Relaxed structures: Sc9Al3O2

The amount of Co in Sc9Al3O2 was varied, by putting it in place of one Al atom (site 1 of 2) in cells of 42 and 28 atoms. In each cell the atoms and the lattice relaxed.

Co substituting for Al (site 1 of 2) in Sc9Al3O2 (P-3m1), 11.1% Co, spin-polarized, relaxed in PBEsol:
{"group": "R-3", "cell": {"a": 10.663, "c": 22.542}, "sites": [["Al", "6c", 0, 0, 0.3326], ["Al", "18f", 0.0008, 0.6646, 0.8882], ["Co", "3a", 0, 0, 0], ["O", "18f", 0.0001, 0.6664, 0.3876], ["Sc", "9e", 0, 0.5, 0], ["Sc", "18f", 0.0013, 0.8376, 0.1068], ["Sc", "18f", 0.0024, 0.8325, 0.7785], ["Sc", "18f", 0.0036, 0.1694, 0.5562], ["Sc", "18f", 0.0056, 0.5033, 0.6663]]}

Co substituting for Al (site 1 of 2) in Sc9Al3O2 (P-3m1), 11.1% Co, spin-polarized, relaxed in r2SCAN (doubtful):
{"group": "R-3", "cell": {"a": 10.767, "c": 22.774}, "sites": [["Al", "6c", 0, 0, 0.3327], ["Al", "18f", 0.0005, 0.6681, 0.2216], ["Co", "3a", 0, 0, 0], ["O", "18f", 0.0003, 0.333, 0.946], ["Sc", "9e", 0, 0.5, 0], ["Sc", "18f", 0.0001, 0.8318, 0.7781], ["Sc", "18f", 0.0014, 0.8367, 0.108], ["Sc", "18f", 0.0023, 0.1675, 0.5557], ["Sc", "18f", 0.0042, 0.503, 0.6662]]}

Co substituting for Al (site 1 of 2) in Sc9Al3O2 (P-3m1), 16.7% Co, spin-polarized, relaxed in PBEsol:
{"group": "P-3m1", "cell": {"a": 6.157, "c": 14.972}, "sites": [["Al", "1b", 0, 0, 0.5], ["Al", "2d", "1/3", "2/3", 0.3308], ["Al", "2d", "1/3", "2/3", 0.8331], ["Co", "1a", 0, 0, 0], ["O", "2d", "1/3", "2/3", 0.0814], ["O", "2d", "1/3", "2/3", 0.5821], ["Sc", "3e", 0, 0.5, 0], ["Sc", "3f", 0, 0.5, 0.5], ["Sc", "6i", 0.1632, 0.3265, 0.1596], ["Sc", "6i", 0.168, 0.3359, 0.6678]]}

Co substituting for Al (site 1 of 2) in Sc9Al3O2 (P-3m1), 16.7% Co, spin-polarized, relaxed in r2SCAN (doubtful):
{"group": "P-3m1", "cell": {"a": 6.218, "c": 15.168}, "sites": [["Al", "1b", 0, 0, 0.5], ["Al", "2d", "1/3", "2/3", 0.3315], ["Al", "2d", "1/3", "2/3", 0.8336], ["Co", "1a", 0, 0, 0], ["O", "2d", "1/3", "2/3", 0.0808], ["O", "2d", "1/3", "2/3", 0.5814], ["Sc", "3e", 0, 0.5, 0], ["Sc", "3f", 0, 0.5, 0.5], ["Sc", "6i", 0.1644, 0.3288, 0.163], ["Sc", "6i", 0.1669, 0.3337, 0.6673]]}
